RbZn2AlS4 (I-42m)

This crystal was built from NaMg2AlS4 (I-42m) by replacing Mg by Zn, then replacing Na by Rb.

The geometry is from r2SCAN (our DFT code, 500 eV cutoff) under symmetry constraints. Single-point runs followed with the hybrid HSE06 (our DFT code). Values from PBEsol (our DFT code) and the machine-learned potential PET-MAD-S 1.6+D3(BJ) follow a separate relaxation.

Computing times, on virtual CPUs of a shared Intel Xeon server
Method | k-points | One run
r2SCAN (our DFT code) | 6×6×6 | 1.6 min on 1 CPU
PBEsol (our DFT code) | 6×6×6 | 61 s on 1 CPU
mBJ (VASP) | 6×6×6 | not given
TM (VASP) | 6×6×6 | not given
HSE06 (our DFT code) | 3×3×3 | 62 s on 1 CPU
DSH (our DFT code) | 3×3×3 | 60 s on 1 CPU
PET-MAD-S 1.6+D3(BJ) | n/a | under 1 s on 1 CPU
One run is the wall time to compute the 8-atom cell from scratch, at fixed geometry with those k-points, plus any analysis of its bands, orbitals and charges, which differs between methods. One run of DSH (our DFT code) leaves out the run for its permittivity.

The cell's proportions changed by 24% as it relaxed. The formation energy's elemental references include the S8 molecule.

Band gap (eV): r2SCAN gives 1.83, HSE06 gives 2.50, PBEsol gives 1.34
Formation energy (eV/atom): r2SCAN gives −1.060, PBEsol gives −0.879, PET-MAD-S 1.6+D3(BJ) gives −1.130
Volume per atom (Å³): r2SCAN gives 22.59, PBEsol gives 22.18, PET-MAD-S 1.6+D3(BJ) gives 22.12
Mean static permittivity: r2SCAN gives 9.9, PBEsol gives 10.3
Bulk modulus (GPa): PBEsol gives 49, PET-MAD-S 1.6+D3(BJ) gives 51
Harmonic-mean electron mass (m_e): r2SCAN gives 0.224, PBEsol gives 0.192
Mean electronic permittivity: r2SCAN gives 5.02, PBEsol gives 5.74

In r2SCAN the gap is nearly direct; the valence edge is mainly S p; the conduction edge is mainly Zn s and S s. The hybrid DSH in our DFT code disagrees on the band gap, giving 3.19 eV.

At 0 K, r2SCAN finds no imaginary vibration at the zone centre.

Tetragonal, I-42m (No. 121), with a = 6.282 Å, c = 9.159 Å
Rb 2a (0, 0, 0)
Zn 4d (0, 1/2, 1/4)
Al 2b (0, 0, 1/2)
S 8i (0.302, 0.302, 0.153)

Rb has 4 S at 3.03 Å; Al has 4 S at 2.25 Å; Zn has 4 S at 2.44 Å.